Trigonal BaTiP2O8 from first principles

This crystal was derived from BaZrP2O8 (P-3m1) by replacing Zr by Ti.

Method
Structure relaxed by HSE06 in our DFT code. Also run on that structure: local-orbital LDA+U (SIESTA; U = 2.5 eV on Ti 3d). Relaxed separately: r2SCAN (our DFT code) and the machine-learned potential MACE-MPA-0.

Computing times, on virtual CPUs of a shared AMD EPYC server
Method | k-points | One run
HSE06 (our DFT code) | 5×5×3 | 36 s on 2 CPUs
HSE06 (VASP) | 3×3×2 | not given
r2SCAN (our DFT code) | 5×5×3 | 19 s on 1 CPU
LDA+U (SIESTA) | 5×5×3 | not given
r2SCAN+D3(BJ)-ATM (our DFT code) | 5×5×3 | 11 s on 1 CPU
HISS (our DFT code) | 3×3×2 | 31 s on 1 CPU
HSE06+BSE (VASP) | 5×5×3 | not given
MACE-MPA-0 | n/a | under 1 s on 1 CPU
One run is the wall time to compute the 12-atom cell from scratch, at fixed geometry with those k-points, plus any analysis of its bands, orbitals and charges, which differs between methods. Semilocal runs correct the energies, forces and stresses of HSE06 (VASP) for a coarse k-mesh, and a single run's time leaves them out. The time of a method with +BSE in its name includes its semilocal bands and screening, but not the run whose gap it borrows.

The formation energy's elemental references include orthorhombic P.

Properties
Property | Method and value
Band gap (eV) | HSE06 gives 4.16, r2SCAN gives 2.83, LDA+U gives 2.61
Formation energy (eV/atom) | HSE06 gives −2.863, r2SCAN gives −2.955, MACE-MPA-0 gives −2.891
Volume per atom (Å³) | HSE06 gives 14.20, r2SCAN gives 14.12, MACE-MPA-0 gives 14.70
Harmonic-mean electron mass (m_e) | LDA+U gives 1.118
Highest TO phonon at Γ (cm⁻¹) | MACE-MPA-0 gives 1129

In HSE06 the gap is nearly direct; the valence edge is mainly O p; the conduction edge is mainly Ti d. Excitons were added by the Bethe-Salpeter equation (HSE06+BSE, in VASP), on r2SCAN bands moved rigidly to the gap of HSE06. In tests, such excitons' binding energies lay 10 to 90% above those of published calculations. The ions are held still. In a polar crystal their screening weakens the real binding, at times severalfold if it is well under 1 eV. The equation's k-mesh and limited bands can put its refractive index 5% off, or 10% near the absorption edge. HSE06's gap is often 1 to 3 eV too narrow in a wide-gap crystal, and about 1 eV in a thin film, which puts the excitons too low by as much, and an index up to 15% too high. In HSE06+BSE, the lowest direct exciton's binding energy is 1.27 eV and the mean refractive index at 589 nm is 1.93. The binding energy counts from the smallest direct gap, and that exciton is dark or weak.

Stability
At 0 K, PBEsol in our DFT code finds it unstable, with imaginary vibration at the zone centre (down to 80i cm⁻¹).

Structure
The crystal is trigonal (P-3m1). Its primitive cell in POSCAR format:
BaTiP2O8
1.0
5.1413 0 0
-2.5707 4.4525 0
0 0 7.4432
O P Ti Ba
8 2 1 1
Direct
0.3333 0.6667 0.0701
0.6667 0.3333 0.9299
0.1711 0.8289 0.3428
0.8289 0.1711 0.6572
0.1711 0.3422 0.3428
0.8289 0.6578 0.6572
0.6578 0.8289 0.3428
0.3422 0.1711 0.6572
0.3333 0.6667 0.2722
0.6667 0.3333 0.7278
0 0 0.5
0 0 0